Relaxed structures: InGaPAs

Biaxial strain was applied to InGaPAs in the (0001) plane. Positive strain is tensile. The atoms and the rest of the lattice relaxed, so that the only stress is the imposed one.

InGaPAs (R3m), relaxed in HSE06 (our DFT code):
{"group": "R3m", "cell": {"a": 4.091, "c": 40.273}, "sites": [["As", "3a", 0, 0, 0.5607], ["As", "3a", 0, 0, 0.8136], ["Ga", "3a", 0, 0, 0.0003], ["Ga", "3a", 0, 0, 0.4999], ["In", "3a", 0, 0, 0.2526], ["In", "3a", 0, 0, 0.748], ["P", "3a", 0, 0, 0.059], ["P", "3a", 0, 0, 0.316]]}

InGaPAs (R3m), relaxed in PBEsol (our DFT code):
{"group": "R3m", "cell": {"a": 4.075, "c": 40.097}, "sites": [["As", "3a", 0, 0, 0.1864], ["As", "3a", 0, 0, 0.4394], ["Ga", "3a", 0, 0, 0.5002], ["Ga", "3a", 0, 0, 0.9998], ["In", "3a", 0, 0, 0.252], ["In", "3a", 0, 0, 0.7473], ["P", "3a", 0, 0, 0.6839], ["P", "3a", 0, 0, 0.9411]]}

InGaPAs (R3m), relaxed in rev-vdW-DF2 (VASP):
{"group": "R3m", "cell": {"a": 4.113, "c": 40.471}, "sites": [["As", "3a", 0, 0, 0.5607], ["As", "3a", 0, 0, 0.8135], ["Ga", "3a", 0, 0, 0.0003], ["Ga", "3a", 0, 0, 0.4998], ["In", "3a", 0, 0, 0.2528], ["In", "3a", 0, 0, 0.7479], ["P", "3a", 0, 0, 0.0589], ["P", "3a", 0, 0, 0.3162]]}

InGaPAs (R3m), relaxed in MS-B86bl (VASP):
{"group": "R3m", "cell": {"a": 4.117, "c": 40.524}, "sites": [["As", "3a", 0, 0, 0.5607], ["As", "3a", 0, 0, 0.8137], ["Ga", "3a", 0, 0, 0.0001], ["Ga", "3a", 0, 0, 0.4999], ["In", "3a", 0, 0, 0.2526], ["In", "3a", 0, 0, 0.7481], ["P", "3a", 0, 0, 0.0589], ["P", "3a", 0, 0, 0.316]]}

InGaPAs (R3m), relaxed in LDA (CP2K):
{"group": "R3m", "cell": {"a": 4.048, "c": 39.85}, "sites": [["As", "3a", 0, 0, 0.1864], ["As", "3a", 0, 0, 0.4394], ["Ga", "3a", 0, 0, 0.5002], ["Ga", "3a", 0, 0, 0.9998], ["In", "3a", 0, 0, 0.252], ["In", "3a", 0, 0, 0.7473], ["P", "3a", 0, 0, 0.6839], ["P", "3a", 0, 0, 0.9411]]}

InGaPAs (R3m), -1.5% biaxial strain in the (0001) plane, relaxed in HSE06 (our DFT code):
{"group": "R3m", "cell": {"a": 4.03, "c": 40.58}, "sites": [["As", "3a", 0, 0, 0.1867], ["As", "3a", 0, 0, 0.4397], ["Ga", "3a", 0, 0, 0.4999], ["Ga", "3a", 0, 0, 0.9995], ["In", "3a", 0, 0, 0.2517], ["In", "3a", 0, 0, 0.747], ["P", "3a", 0, 0, 0.6842], ["P", "3a", 0, 0, 0.9413]]}

InGaPAs (R3m), -1.5% biaxial strain in the (0001) plane, relaxed in PBEsol (our DFT code):
{"group": "R3m", "cell": {"a": 4.014, "c": 40.427}, "sites": [["As", "3a", 0, 0, 0.1867], ["As", "3a", 0, 0, 0.4398], ["Ga", "3a", 0, 0, 0.5], ["Ga", "3a", 0, 0, 0.9996], ["In", "3a", 0, 0, 0.2516], ["In", "3a", 0, 0, 0.7469], ["P", "3a", 0, 0, 0.6841], ["P", "3a", 0, 0, 0.9414]]}

InGaPAs (R3m), -1.5% biaxial strain in the (0001) plane, relaxed in r2SCAN (our DFT code):
{"group": "R3m", "cell": {"a": 4.027, "c": 40.548}, "sites": [["As", "3a", 0, 0, 0.1866], ["As", "3a", 0, 0, 0.4398], ["Ga", "3a", 0, 0, 0.4999], ["Ga", "3a", 0, 0, 0.9995], ["In", "3a", 0, 0, 0.2516], ["In", "3a", 0, 0, 0.747], ["P", "3a", 0, 0, 0.6841], ["P", "3a", 0, 0, 0.9414]]}

InGaPAs (R3m), -1.5% biaxial strain in the (0001) plane, relaxed in rev-vdW-DF2 (VASP):
{"group": "R3m", "cell": {"a": 4.052, "c": 40.789}, "sites": [["As", "3a", 0, 0, 0.5603], ["As", "3a", 0, 0, 0.8133], ["Ga", "3a", 0, 0, 0.0004], ["Ga", "3a", 0, 0, 0.5], ["In", "3a", 0, 0, 0.2532], ["In", "3a", 0, 0, 0.7482], ["P", "3a", 0, 0, 0.0585], ["P", "3a", 0, 0, 0.316]]}

InGaPAs (R3m), -1.5% biaxial strain in the (0001) plane, relaxed in MS-B86bl (VASP):
{"group": "R3m", "cell": {"a": 4.056, "c": 40.804}, "sites": [["As", "3a", 0, 0, 0.1866], ["As", "3a", 0, 0, 0.4397], ["Ga", "3a", 0, 0, 0.5001], ["Ga", "3a", 0, 0, 0.9996], ["In", "3a", 0, 0, 0.2515], ["In", "3a", 0, 0, 0.747], ["P", "3a", 0, 0, 0.6841], ["P", "3a", 0, 0, 0.9413]]}

InGaPAs (R3m), -3% biaxial strain in the (0001) plane, relaxed in HSE06 (our DFT code):
{"group": "R3m", "cell": {"a": 3.969, "c": 40.901}, "sites": [["As", "3a", 0, 0, 0.5599], ["As", "3a", 0, 0, 0.8131], ["Ga", "3a", 0, 0, 0.0006], ["Ga", "3a", 0, 0, 0.5003], ["In", "3a", 0, 0, 0.2534], ["In", "3a", 0, 0, 0.7487], ["P", "3a", 0, 0, 0.0583], ["P", "3a", 0, 0, 0.3156]]}

InGaPAs (R3m), -3% biaxial strain in the (0001) plane, relaxed in PBEsol (our DFT code):
{"group": "R3m", "cell": {"a": 3.953, "c": 40.77}, "sites": [["As", "3a", 0, 0, 0.1869], ["As", "3a", 0, 0, 0.4402], ["Ga", "3a", 0, 0, 0.4997], ["Ga", "3a", 0, 0, 0.9994], ["In", "3a", 0, 0, 0.2512], ["In", "3a", 0, 0, 0.7464], ["P", "3a", 0, 0, 0.6843], ["P", "3a", 0, 0, 0.9418]]}

InGaPAs (R3m), -3% biaxial strain in the (0001) plane, relaxed in r2SCAN (our DFT code):
{"group": "R3m", "cell": {"a": 3.965, "c": 40.869}, "sites": [["As", "3a", 0, 0, 0.1868], ["As", "3a", 0, 0, 0.4402], ["Ga", "3a", 0, 0, 0.4997], ["Ga", "3a", 0, 0, 0.9994], ["In", "3a", 0, 0, 0.2512], ["In", "3a", 0, 0, 0.7466], ["P", "3a", 0, 0, 0.6843], ["P", "3a", 0, 0, 0.9418]]}

InGaPAs (R3m), -3% biaxial strain in the (0001) plane, relaxed in rev-vdW-DF2 (VASP):
{"group": "R3m", "cell": {"a": 3.99, "c": 41.123}, "sites": [["As", "3a", 0, 0, 0.5599], ["As", "3a", 0, 0, 0.813], ["Ga", "3a", 0, 0, 0.0006], ["Ga", "3a", 0, 0, 0.5003], ["In", "3a", 0, 0, 0.2536], ["In", "3a", 0, 0, 0.7486], ["P", "3a", 0, 0, 0.0581], ["P", "3a", 0, 0, 0.3158]]}

InGaPAs (R3m), -3% biaxial strain in the (0001) plane, relaxed in MS-B86bl (VASP):
{"group": "R3m", "cell": {"a": 3.994, "c": 41.131}, "sites": [["As", "3a", 0, 0, 0.5599], ["As", "3a", 0, 0, 0.8132], ["Ga", "3a", 0, 0, 0.0006], ["Ga", "3a", 0, 0, 0.5003], ["In", "3a", 0, 0, 0.2533], ["In", "3a", 0, 0, 0.7488], ["P", "3a", 0, 0, 0.0582], ["P", "3a", 0, 0, 0.3156]]}

InGaPAs (R3m), -4.5% biaxial strain in the (0001) plane, relaxed in HSE06 (our DFT code):
{"group": "R3m", "cell": {"a": 3.907, "c": 41.234}, "sites": [["As", "3a", 0, 0, 0.5596], ["As", "3a", 0, 0, 0.8128], ["Ga", "3a", 0, 0, 0.0008], ["Ga", "3a", 0, 0, 0.5006], ["In", "3a", 0, 0, 0.2538], ["In", "3a", 0, 0, 0.7491], ["P", "3a", 0, 0, 0.0579], ["P", "3a", 0, 0, 0.3154]]}

InGaPAs (R3m), -4.5% biaxial strain in the (0001) plane, relaxed in PBEsol (our DFT code):
{"group": "R3m", "cell": {"a": 3.892, "c": 41.131}, "sites": [["As", "3a", 0, 0, 0.1872], ["As", "3a", 0, 0, 0.4406], ["Ga", "3a", 0, 0, 0.4994], ["Ga", "3a", 0, 0, 0.9992], ["In", "3a", 0, 0, 0.2508], ["In", "3a", 0, 0, 0.746], ["P", "3a", 0, 0, 0.6845], ["P", "3a", 0, 0, 0.9422]]}

InGaPAs (R3m), -4.5% biaxial strain in the (0001) plane, relaxed in r2SCAN (our DFT code):
{"group": "R3m", "cell": {"a": 3.904, "c": 41.199}, "sites": [["As", "3a", 0, 0, 0.5594], ["As", "3a", 0, 0, 0.8129], ["Ga", "3a", 0, 0, 0.0008], ["Ga", "3a", 0, 0, 0.5006], ["In", "3a", 0, 0, 0.2538], ["In", "3a", 0, 0, 0.7492], ["P", "3a", 0, 0, 0.0578], ["P", "3a", 0, 0, 0.3155]]}

InGaPAs (R3m), -4.5% biaxial strain in the (0001) plane, relaxed in rev-vdW-DF2 (VASP):
{"group": "R3m", "cell": {"a": 3.928, "c": 41.473}, "sites": [["As", "3a", 0, 0, 0.5595], ["As", "3a", 0, 0, 0.8127], ["Ga", "3a", 0, 0, 0.0008], ["Ga", "3a", 0, 0, 0.5005], ["In", "3a", 0, 0, 0.2541], ["In", "3a", 0, 0, 0.749], ["P", "3a", 0, 0, 0.0577], ["P", "3a", 0, 0, 0.3156]]}

InGaPAs (R3m), -4.5% biaxial strain in the (0001) plane, relaxed in MS-B86bl (VASP):
{"group": "R3m", "cell": {"a": 3.932, "c": 41.471}, "sites": [["As", "3a", 0, 0, 0.5596], ["As", "3a", 0, 0, 0.8128], ["Ga", "3a", 0, 0, 0.0008], ["Ga", "3a", 0, 0, 0.5007], ["In", "3a", 0, 0, 0.2538], ["In", "3a", 0, 0, 0.749], ["P", "3a", 0, 0, 0.0578], ["P", "3a", 0, 0, 0.3154]]}

InGaPAs (R3m), -4.5% biaxial strain in the (0001) plane, relaxed in LDA (CP2K):
{"group": "R3m", "cell": {"a": 3.866, "c": 40.877}, "sites": [["As", "3a", 0, 0, 0.1872], ["As", "3a", 0, 0, 0.4406], ["Ga", "3a", 0, 0, 0.4995], ["Ga", "3a", 0, 0, 0.9992], ["In", "3a", 0, 0, 0.2508], ["In", "3a", 0, 0, 0.746], ["P", "3a", 0, 0, 0.6845], ["P", "3a", 0, 0, 0.9423]]}

InGaPAs (R3m), -4.5% biaxial strain in the (0001) plane, other dimensions held, relaxed in HSE06 (our DFT code):
{"group": "R3m", "cell": {"a": 3.907, "c": 40.273}, "sites": [["As", "3a", 0, 0, 0.5597], ["As", "3a", 0, 0, 0.813], ["Ga", "3a", 0, 0, 0.0005], ["Ga", "3a", 0, 0, 0.5003], ["In", "3a", 0, 0, 0.2536], ["In", "3a", 0, 0, 0.7489], ["P", "3a", 0, 0, 0.0582], ["P", "3a", 0, 0, 0.3157]]}

InGaPAs (R3m), -4.5% biaxial strain in the (0001) plane, other dimensions held, relaxed in PBEsol (our DFT code):
{"group": "R3m", "cell": {"a": 3.892, "c": 40.097}, "sites": [["As", "3a", 0, 0, 0.1869], ["As", "3a", 0, 0, 0.4404], ["Ga", "3a", 0, 0, 0.4998], ["Ga", "3a", 0, 0, 0.9995], ["In", "3a", 0, 0, 0.251], ["In", "3a", 0, 0, 0.7462], ["P", "3a", 0, 0, 0.6842], ["P", "3a", 0, 0, 0.942]]}

InGaPAs (R3m), -4.5% biaxial strain in the (0001) plane, other dimensions held, relaxed in r2SCAN (our DFT code):
{"group": "R3m", "cell": {"a": 3.904, "c": 40.239}, "sites": [["As", "3a", 0, 0, 0.5596], ["As", "3a", 0, 0, 0.8132], ["Ga", "3a", 0, 0, 0.0005], ["Ga", "3a", 0, 0, 0.5003], ["In", "3a", 0, 0, 0.2536], ["In", "3a", 0, 0, 0.749], ["P", "3a", 0, 0, 0.0581], ["P", "3a", 0, 0, 0.3158]]}

InGaPAs (R3m), -4.5% biaxial strain in the (0001) plane, other dimensions held, relaxed in rev-vdW-DF2 (VASP):
{"group": "R3m", "cell": {"a": 3.928, "c": 40.475}, "sites": [["As", "3a", 0, 0, 0.5597], ["As", "3a", 0, 0, 0.813], ["Ga", "3a", 0, 0, 0.0005], ["Ga", "3a", 0, 0, 0.5002], ["In", "3a", 0, 0, 0.2538], ["In", "3a", 0, 0, 0.7488], ["P", "3a", 0, 0, 0.058], ["P", "3a", 0, 0, 0.3159]]}

InGaPAs (R3m), -4.5% biaxial strain in the (0001) plane, other dimensions held, relaxed in MS-B86bl (VASP):
{"group": "R3m", "cell": {"a": 3.932, "c": 40.524}, "sites": [["As", "3a", 0, 0, 0.5598], ["As", "3a", 0, 0, 0.8133], ["Ga", "3a", 0, 0, 0.0001], ["Ga", "3a", 0, 0, 0.4999], ["In", "3a", 0, 0, 0.2538], ["In", "3a", 0, 0, 0.7492], ["P", "3a", 0, 0, 0.0581], ["P", "3a", 0, 0, 0.3159]]}
